Relaxed structures: KLaTi2O6

In KLaTi2O6, every Ti atom was replaced by Zr, Nb or Hf. Each began in the structure of KLaTi2O6, and the atoms and the lattice relaxed within its symmetry.

KLaTi2O6 (Pmm2), relaxed in PBE (SIESTA):
{"group": "Pmm2", "cell": {"a": 3.926, "b": 7.866, "c": 3.978}, "sites": [["K", "1c", 0.5, 0, 0.5817], ["La", "1d", 0.5, 0.5, 0.5949], ["O", "1a", 0, 0, 0.0701], ["O", "1b", 0, 0.5, 0.0469], ["O", "2g", 0, 0.2709, 0.559], ["O", "2h", 0.5, 0.2703, 0.0621], ["Ti", "2g", 0, 0.2435, 0.0921]]}

KLaZr2O6 (Pmm2), held on the lattice of KLaTi2O6, relaxed in PBEsol (Quantum ESPRESSO):
{"group": "Pmm2", "cell": {"a": 3.884, "b": 7.801, "c": 3.888}, "sites": [["K", "1c", 0.5, 0, 0.5585], ["La", "1d", 0.5, 0.5, 0.5952], ["O", "1a", 0, 0, 0.9832], ["O", "1b", 0, 0.5, 0.0468], ["O", "2g", 0, 0.2857, 0.5793], ["O", "2h", 0.5, 0.284, 0.1054], ["Zr", "2g", 0, 0.2428, 0.0834]]}

KLaZr2O6 (Pmm2), held on the lattice of KLaTi2O6, relaxed in PBE (SIESTA):
{"group": "Pmm2", "cell": {"a": 3.93, "b": 7.888, "c": 3.935}, "sites": [["K", "1c", 0.5, 0, 0.5622], ["La", "1d", 0.5, 0.5, 0.5913], ["O", "1a", 0, 0, 0.0047], ["O", "1b", 0, 0.5, 0.0457], ["O", "2g", 0, 0.2832, 0.5771], ["O", "2h", 0.5, 0.2835, 0.0998], ["Zr", "2g", 0, 0.2437, 0.0811]]}
